Relaxed structures: Zn4SeTe3

In Zn4SeTe3, every Zn atom was replaced by Cd or Hg. Each began in the structure of Zn4SeTe3, and the atoms and the lattice relaxed within its symmetry.

Zn4SeTe3 (Pmm2), relaxed in r2SCAN (our DFT code):
{"group": "Pmm2", "cell": {"a": 4.251, "b": 8.505, "c": 5.983}, "sites": [["Se", "1a", 0, 0, 0.2496], ["Te", "1b", 0, 0.5, 0.2509], ["Te", "2h", 0.5, 0.2425, 0.7503], ["Zn", "1c", 0.5, 0, 0.025], ["Zn", "1d", 0.5, 0.5, 0.9923], ["Zn", "2g", 0, 0.2366, 0.4909]]}

Zn4SeTe3 (Pmm2), relaxed in N12 (VASP):
{"group": "Pmm2", "cell": {"a": 4.233, "b": 8.469, "c": 5.962}, "sites": [["Se", "1a", 0, 0, 0.2496], ["Te", "1b", 0, 0.5, 0.251], ["Te", "2h", 0.5, 0.2428, 0.7502], ["Zn", "1c", 0.5, 0, 0.0241], ["Zn", "1d", 0.5, 0.5, 0.9927], ["Zn", "2g", 0, 0.2367, 0.4911]]}

Zn4SeTe3 (Pmm2), relaxed in LDA+U (VASP):
{"group": "Pmm2", "cell": {"a": 4.157, "b": 8.32, "c": 5.848}, "sites": [["Se", "1a", 0, 0, 0.2491], ["Te", "1b", 0, 0.5, 0.2514], ["Te", "2h", 0.5, 0.2421, 0.7503], ["Zn", "1c", 0.5, 0, 0.0262], ["Zn", "1d", 0.5, 0.5, 0.9918], ["Zn", "2g", 0, 0.2361, 0.4904]]}

Zn4SeTe3 (Pmm2), relaxed in r2SCAN+D4 (our DFT code):
{"group": "Pmm2", "cell": {"a": 4.233, "b": 8.47, "c": 5.957}, "sites": [["Se", "1a", 0, 0, 0.2495], ["Te", "1b", 0, 0.5, 0.251], ["Te", "2h", 0.5, 0.2424, 0.7503], ["Zn", "1c", 0.5, 0, 0.0253], ["Zn", "1d", 0.5, 0.5, 0.992], ["Zn", "2g", 0, 0.2367, 0.4908]]}

Cd4SeTe3 (Pmm2), relaxed in r2SCAN (our DFT code):
{"group": "Pmm2", "cell": {"a": 4.567, "b": 9.139, "c": 6.431}, "sites": [["Cd", "1c", 0.5, 0, 0.0253], ["Cd", "1d", 0.5, 0.5, 0.9917], ["Cd", "2g", 0, 0.2381, 0.4911], ["Se", "1a", 0, 0, 0.249], ["Te", "1b", 0, 0.5, 0.2512], ["Te", "2h", 0.5, 0.2423, 0.7503]]}

Cd4SeTe3 (Pmm2), relaxed in N12 (VASP):
{"group": "Pmm2", "cell": {"a": 4.542, "b": 9.087, "c": 6.401}, "sites": [["Cd", "1c", 0.5, 0, 0.0235], ["Cd", "1d", 0.5, 0.5, 0.9925], ["Cd", "2g", 0, 0.2385, 0.4916], ["Se", "1a", 0, 0, 0.2493], ["Te", "1b", 0, 0.5, 0.251], ["Te", "2h", 0.5, 0.2428, 0.7502]]}

Cd4SeTe3 (Pmm2), relaxed in LDA+U (VASP):
{"group": "Pmm2", "cell": {"a": 4.477, "b": 8.958, "c": 6.3}, "sites": [["Cd", "1c", 0.5, 0, 0.0252], ["Cd", "1d", 0.5, 0.5, 0.9915], ["Cd", "2g", 0, 0.2386, 0.4913], ["Se", "1a", 0, 0, 0.2491], ["Te", "1b", 0, 0.5, 0.251], ["Te", "2h", 0.5, 0.2423, 0.7503]]}

Cd4SeTe3 (Pmm2), relaxed in r2SCAN+D4 (our DFT code):
{"group": "Pmm2", "cell": {"a": 4.548, "b": 9.102, "c": 6.402}, "sites": [["Cd", "1c", 0.5, 0, 0.0256], ["Cd", "1d", 0.5, 0.5, 0.9914], ["Cd", "2g", 0, 0.2382, 0.4911], ["Se", "1a", 0, 0, 0.249], ["Te", "1b", 0, 0.5, 0.2512], ["Te", "2h", 0.5, 0.2421, 0.7503]]}

Cd4SeTe3 (Pmm2), relaxed in HSE06 (VASP):
{"group": "Pmm2", "cell": {"a": 4.568, "b": 9.142, "c": 6.447}, "sites": [["Cd", "1c", 0.5, 0, 0.0241], ["Cd", "1d", 0.5, 0.5, 0.9922], ["Cd", "2g", 0, 0.2384, 0.4914], ["Se", "1a", 0, 0, 0.2492], ["Te", "1b", 0, 0.5, 0.2511], ["Te", "2h", 0.5, 0.2426, 0.7503]]}

Hg4SeTe3 (Pmm2), relaxed in r2SCAN (our DFT code):
{"group": "Pmm2", "cell": {"a": 4.582, "b": 9.175, "c": 6.459}, "sites": [["Hg", "1c", 0.5, 0, 0.0255], ["Hg", "1d", 0.5, 0.5, 0.9887], ["Hg", "2g", 0, 0.2412, 0.4921], ["Se", "1a", 0, 0, 0.2515], ["Te", "1b", 0, 0.5, 0.249], ["Te", "2h", 0.5, 0.2423, 0.7505]]}

Hg4SeTe3 (Pmm2), relaxed in HSE06 (VASP):
{"group": "Pmm2", "cell": {"a": 4.576, "b": 9.163, "c": 6.467}, "sites": [["Hg", "1c", 0.5, 0, 0.0223], ["Hg", "1d", 0.5, 0.5, 0.9911], ["Hg", "2g", 0, 0.2406, 0.4925], ["Se", "1a", 0, 0, 0.2508], ["Te", "1b", 0, 0.5, 0.2499], ["Te", "2h", 0.5, 0.2432, 0.7505]]}
